Relaxed structures: Ti2Si3C5

In Ti2Si3C5, a fraction x of the Ti atoms was replaced by Ta. Every composition used one cell of 10 atoms with 2 of these sites, and the atoms and the lattice relaxed.

TaTiSi3C5 (Cm), relaxed in PBEsol (VASP):
{"group": "Cm", "cell": {"a": 10.449, "b": 3.174, "c": 7.978, "beta": 119.19}, "sites": [["C", "2a", 0.0922, 0.5, 0.4185], ["C", "2a", 0.2047, 0, 0.8034], ["C", "2a", 0.2861, 0.5, 0.1788], ["C", "2a", 0.4112, 0, 0.6192], ["C", "2a", 0.4997, 0.5, 0.9834], ["Si", "2a", 0.1064, 0.5, 0.6627], ["Si", "2a", 0.1968, 0, 0.0398], ["Si", "2a", 0.4021, 0, 0.8541], ["Ta", "2a", 0.2975, 0.5, 0.4443], ["Ti", "2a", 0.0033, 0, 0.2459]]}

Ta2Si3C5 (Cm), relaxed in PBEsol (VASP):
{"group": "Cm", "cell": {"a": 10.44, "b": 3.182, "c": 8.092, "beta": 119.03}, "sites": [["C", "2a", 0.0894, 0.5, 0.4247], ["C", "2a", 0.2056, 0, 0.8036], ["C", "2a", 0.2847, 0.5, 0.1773], ["C", "2a", 0.4115, 0, 0.6194], ["C", "2a", 0.4995, 0.5, 0.9793], ["Si", "2a", 0.1069, 0.5, 0.6688], ["Si", "2a", 0.1982, 0, 0.0372], ["Si", "2a", 0.4025, 0, 0.8503], ["Ta", "2a", 0.0051, 0, 0.2451], ["Ta", "2a", 0.2964, 0.5, 0.4444]]}
